RbSnS2F (P21/m)

This crystal was built from RbZrSe2F (P21/m) by replacing Zr by Sn, then replacing Se by S.

Structure relaxed by r2SCAN in our DFT code. Also run on that structure: G0W0@r2SCAN (VASP). Relaxed separately: PBEsol (our DFT code).

Computing times, on virtual CPUs of a shared AMD EPYC server
Method | k-points | One run
r2SCAN (our DFT code) | 5×9×4 | 2.1 min on 1 CPU
r2SCAN (VASP) | 5×9×4 | not given
PBEsol (our DFT code) | 5×9×4 | 68 s on 1 CPU
SCAN+rVV10 (VASP) | 5×9×4 | not given
HSE06 (our DFT code) | 3×5×2 | 73 s on 1 CPU
G0W0@r2SCAN (VASP) | 2×4×2 | not given
evGW0@r2SCAN (VASP) | 2×3×2 | not given
One run is the wall time to compute the 10-atom cell from scratch, at fixed geometry with those k-points, plus any analysis of its bands, orbitals and charges, which differs between methods.

The G0W0@r2SCAN gap is rough, as its basis and k-mesh aren't fully converged. The formation energy's elemental references include the S8 molecule.

data_RbSnS2F
_symmetry_space_group_name_H-M 'P21/m'
_symmetry_Int_Tables_number 11
_cell_length_a 7.923
_cell_length_b 3.717
_cell_length_c 8.684
_cell_angle_alpha 90
_cell_angle_beta 106.04
_cell_angle_gamma 90
loop_
_atom_site_label
_atom_site_fract_x
_atom_site_fract_y
_atom_site_fract_z
F1 0.9119 0.25 0.2663
S1 0.3875 0.25 0.6404
S2 0.3128 0.25 0.0205
Rb1 0.1671 0.75 0.3117
Sn1 0.6446 0.25 0.1777

Sn has 1 F at 2.04 and 5 S at 2.50 to 2.62 Å.

Band gap (eV): r2SCAN gives 2.42, G0W0@r2SCAN gives 3.74, PBEsol gives 1.73
Formation energy (eV/atom): r2SCAN gives −1.530, PBEsol gives −1.378
Volume per atom (Å³): r2SCAN gives 24.58, PBEsol gives 23.57
Bulk modulus (GPa): PBEsol gives 27
Harmonic-mean electron mass (m_e): r2SCAN gives 0.688, PBEsol gives 0.588
Shear modulus (GPa): PBEsol gives 15

In r2SCAN the gap is indirect; the valence edge is mainly S p; the conduction edge is mainly S p and Sn s. The self-consistent evGW0@r2SCAN in the program VASP gives a band gap of 3.90 eV.

At 0 K, PBEsol finds no imaginary vibration at the zone centre.